Crystal record: MoSn2S2Se4 (C2/m)

MoSn2S2Se4 was built from TaSn2S2Se4 (C2/m; itself made from SnSe2 by substitution) by replacing Ta by Mo.

Structure relaxed by r2SCAN+rVV10 in the program VASP. Also run on that structure: the hybrid HSE06 (VASP) and v2-sregTM (VASP). Relaxed separately: rev-vdW-DF2 (VASP).

Computing times, on virtual CPUs of a shared Intel Xeon server
Method | k-points | One run
r2SCAN+rVV10 (VASP) | 9×9×4 | not given
rev-vdW-DF2 (VASP) | 9×9×4 | not given
v2-sregTM (VASP) | 9×9×4 | not given
LAK (VASP) | 9×9×4 | not given
HSE06 (VASP) | 8×8×4 | not given
PBEsol+DMFT (w2dynamics) | 10×10×4 | 16 min on 8 CPUs
One run is the wall time to compute the 9-atom cell from scratch, at fixed geometry with those k-points, plus any analysis of its bands, orbitals and charges, which differs between methods. HSE06 (VASP) takes its exact exchange from every second k-point along each axis. DMFT's k-points and times are for primitive cells, which can have fewer atoms, and one run covers its bands and all the iterations of its loop.

A machine-learned potential finds that this structure, once disturbed, distorts and gains at least 24 meV per atom. r2SCAN+rVV10 tends to overstate a metal's moments. The formation energy's elemental references include the S8 molecule. HSE06 tends to make a metal's bands too wide and its moments too large, so a GGA is often nearer to measurement. v2-sregTM is a simplified and regularised form of Tao and Mo's meta-GGA. The density of states is a broadened average over interpolated bands, and can be 20% or more from the value at the Fermi level itself. The spins were started parallel, and another order may lie lower.

Monoclinic, C2/m (No. 12), with a = 13.666 Å, b = 3.643 Å, c = 8.950 Å, β = 103.8°
S 4i (0.1950, 0, 0.634)
Se 4i (0.5216, 0, 0.297), 4i (0.1383, 0, 0.024)
Sn 4i (0.1695, 0, 0.337)
Mo 2b (0, 1/2, 0)

Formation energy (eV/atom): r2SCAN+rVV10 gives −0.452, rev-vdW-DF2 gives −0.368
Spin moment per atom (μB): r2SCAN+rVV10 gives 0.22, HSE06 gives 0.22, rev-vdW-DF2 gives 0.07, v2-sregTM gives 0.20
Volume per atom (Å³): r2SCAN+rVV10 gives 24.04, rev-vdW-DF2 gives 23.40
Density of states at E_F (states/eV per atom): r2SCAN+rVV10 gives 0.22, HSE06 gives 0.03, rev-vdW-DF2 gives 0.52, v2-sregTM gives 0.34

It has no band gap in r2SCAN+rVV10, and the states at the Fermi level are mainly Mo d and Se p. It has none in HSE06 either. Dynamical mean-field theory (PBEsol+DMFT in w2dynamics; U = 3.2 eV and J = 0.53 eV on Mo d; a static U of 3 eV on S p and 3 eV on Se p) describes the paramagnet at 600 K. Such results depend on U and J, and some true Mott insulators stay metals. The paramagnet is a bad metal, in which d electrons of Mo scatter too strongly to form quasiparticles, so it has no mass enhancement. It has unscreened d moments of up to 1.3 μB.